Crystal record: SnPb5Si2 (I-4)

SnPb5Si2 was modelled from SnGe5Si2 (I-4; itself made from Ge by substitution) by replacing Ge by Pb.

Our DFT code relaxed the cell in r2SCAN, with our DFT code's soft PAW datasets, plane waves to 500 eV, Gaussian smearing of 0.1 eV. A copy was also relaxed with PBEsol (our DFT code) and the machine-learned potential PET-OMAD-S.

Computing times, on virtual CPUs of a shared Intel Xeon server
Method | k-points | One run
r2SCAN (our DFT code) | 9×9×9 | 3.3 min on 4 CPUs
r2SCAN (VASP) | 9×9×9 | not given
PBEsol (our DFT code) | 9×9×9 | 4.6 min on 4 CPUs
r2SCAN+SOC (our DFT code) | 9×9×9 | 7.8 min on 4 CPUs
HISS (our DFT code) | 5×5×5 | 5.5 min on 6 CPUs
HSE06 (our DFT code) | 9×9×9 | 3.8 min on 16 CPUs
PET-OMAD-S | n/a | under 1 s on 1 CPU
One run is the wall time to compute the 8-atom cell from scratch, at fixed geometry with those k-points, plus any analysis of its bands, orbitals and charges, which differs between methods.

The density of states is a broadened average over interpolated bands, and can be 20% or more from the value at the Fermi level itself.

Tetragonal, I-4 (No. 82), with a = 6.547 Å, c = 12.959 Å
Si 2a (0, 0, 0), 2c (0, 1/2, 1/4)
Pb 8g (0.246, 0.283, 0.3765), 2d (1/2, 0, 1/4)
Sn 2b (0, 0, 1/2)

Method | Formation energy (eV/atom) | Volume per atom (Å³) | Bulk modulus (GPa) | Density of states at E_F (states/eV per atom)
r2SCAN | 0.287 | 34.72 | n/a | 0.14
PBEsol | 0.363 | 34.23 | n/a | 0.18
PET-OMAD-S | 0.332 | 34.35 | 37 | n/a

It has no band gap in r2SCAN. It has none in HSE06 either.

At 0 K, PET-OMAD-S finds no imaginary vibration in a supercell of 64 atoms. In r2SCAN it is unstable against its elements.